Relaxed structures: CaMoO4

Films of CaMoO4 with (001) faces were cut to different thicknesses. Each has the bulk's composition, and bare surfaces. The in-plane lattice was held at the bulk's, and all atoms relaxed.

The (001) surface of CaMoO4 (I41/a), 5.8 Å film, relaxed in PBE (Quantum ESPRESSO):
12
Lattice="5.2844 0 0 0 5.2844 0 0 0 17.8367" pbc="T T F"
O 1.497 0.893 6.536
O 3.787 4.392 6.536
Mo 2.642 0 7.523
Ca 0 2.642 7.627
O 3.579 1.291 8.415
O 1.706 3.993 8.415
O 0.937 1.291 9.422
O 4.348 3.993 9.422
Ca 2.642 2.642 10.209
Mo 0 0 10.313
O 4.139 0.893 11.3
O 1.145 4.392 11.3

The (001) surface of CaMoO4 (I41/a), 8.7 Å film, relaxed in PBE (Quantum ESPRESSO):
18
Lattice="5.2844 0 0 0 5.2844 0 0 0 20.7305" pbc="T T F"
O 1.466 0.874 6.525
O 3.819 4.411 6.525
Mo 2.642 0 7.501
Ca 0 2.642 7.602
O 3.523 1.304 8.416
O 1.761 3.98 8.416
O 0.835 1.266 9.415
O 4.45 4.019 9.415
Mo 0 0 10.365
Ca 2.642 2.642 10.365
O 4.019 0.835 11.316
O 1.266 4.45 11.316
O 1.304 1.761 12.314
O 3.98 3.523 12.314
Ca 2.642 0 13.128
Mo 0 2.642 13.229
O 4.411 1.466 14.205
O 0.874 3.819 14.205

The (001) surface of CaMoO4 (I41/a), 11.6 Å film, relaxed in PBE (Quantum ESPRESSO):
24
Lattice="5.2844 0 0 0 5.2844 0 0 0 23.6243" pbc="T T F"
O 1.469 0.876 6.521
O 3.816 4.409 6.521
Mo 2.642 0 7.497
Ca 0 2.642 7.602
O 3.526 1.298 8.418
O 1.759 3.986 8.418
O 0.828 1.289 9.409
O 4.456 3.996 9.409
Mo 0 0 10.346
Ca 2.642 2.642 10.336
O 4.013 0.777 11.323
O 1.271 4.507 11.323
O 1.271 1.865 12.301
O 4.013 3.42 12.301
Ca 2.642 0 13.288
Mo 0 2.642 13.278
O 4.456 1.353 14.216
O 0.828 3.931 14.216
O 1.759 1.344 15.206
O 3.526 3.94 15.206
Ca 0 0 16.022
Mo 2.642 2.642 16.127
O 3.816 1.766 17.104
O 1.469 3.518 17.104
